Relaxed structures: Fe3O4

In Fe3O4, one Fe atom in 18 (site 2 of 2) was replaced by Au or Pb. All runs used one cell of 42 atoms, in which the atoms and the lattice relaxed.

Pb substituting for Fe (site 2 of 2) in Fe3O4 (Amm2), 1 in 18, spin-polarized, relaxed in r2SCAN:
42
Lattice="4.2694 4.9513 0.0114 -4.2694 4.9513 0.0114 0 0.0228 9.9664" pbc="T T T"
Fe 0.156 3.618 0.72
Fe 2.69 3.618 0.72
O -1.131 1.995 1.079
Pb -2.846 3.584 1.086
O -0.292 6.947 1.091
O 1.423 2.1 1.188
O -0.079 4.607 2.448
O 2.926 4.607 2.448
Fe -0.072 1.283 2.576
Fe -1.351 6.234 2.587
O -2.846 5.007 2.91
Fe 1.423 5.937 2.925
O -1.403 2.302 3.77
O -0.021 7.254 3.781
O 1.423 2.433 3.89
Fe -0.089 3.724 4.293
Fe 2.935 3.724 4.293
Fe -2.846 3.767 4.4
O 1.423 5.113 4.804
O -0.08 0.122 5.015
O -1.344 5.074 5.027
Fe -2.846 6.305 5.672
Fe -0.024 6.308 5.822
Fe 2.871 6.308 5.822
O 1.423 7.709 6.127
O -0.011 2.788 6.171
O -1.412 7.739 6.182
O 0.072 5.22 7.411
O 2.775 5.22 7.411
O -2.846 5.319 7.371
Fe 1.423 3.746 7.491
Fe -1.494 3.839 7.675
Fe 0.071 8.791 7.687
O 1.423 7.533 8.709
O 0.073 2.697 8.757
O -1.496 7.648 8.769
Fe -2.846 6.207 9.184
Fe -0.012 6.224 9.215
Fe 2.858 6.224 9.215
O -1.382 4.844 9.561
O -0.042 9.795 9.573
O 1.423 4.955 9.843

Pb substituting for Fe (site 2 of 2) in Fe3O4 (Amm2), 1 in 18, spin-polarized, relaxed in PBEsol (doubtful):
42
Lattice="4.1793 4.94 0.0044 -4.1793 4.94 0.0044 0 0.009 9.832" pbc="T T T"
Fe 0.155 3.619 0.729
Fe 2.631 3.619 0.729
Pb -2.786 3.592 1.007
O -1.153 1.988 1.061
O -0.24 6.928 1.066
O 1.393 2.095 1.15
O -0.052 4.598 2.398
O 2.838 4.598 2.398
Fe -0.075 1.289 2.561
Fe -1.318 6.229 2.565
O -2.786 4.944 2.814
Fe 1.393 5.938 2.836
O -1.396 2.309 3.716
O 0.003 7.249 3.72
O 1.393 2.378 3.855
Fe -0.079 3.713 4.227
Fe 2.865 3.713 4.227
Fe -2.786 3.758 4.326
O 1.393 5.098 4.712
O -0.077 0.133 4.9
O -1.316 5.073 4.904
Fe -2.786 6.294 5.676
Fe -0.04 6.289 5.739
Fe 2.826 6.289 5.739
O 1.393 7.71 6.037
O -0.029 2.808 6.095
O -1.364 7.748 6.099
O -2.786 5.225 7.292
O 0.032 5.224 7.314
O 2.755 5.224 7.314
Fe -1.408 3.766 7.517
Fe 1.393 3.768 7.454
Fe 0.015 8.706 7.521
O 0.049 2.688 8.642
O 1.393 7.484 8.605
O -1.442 7.628 8.646
Fe -2.786 6.189 9.056
Fe -0.055 6.189 9.078
Fe 2.841 6.189 9.078
O -1.312 4.794 9.484
O -0.081 9.734 9.489
O 1.393 4.871 9.628
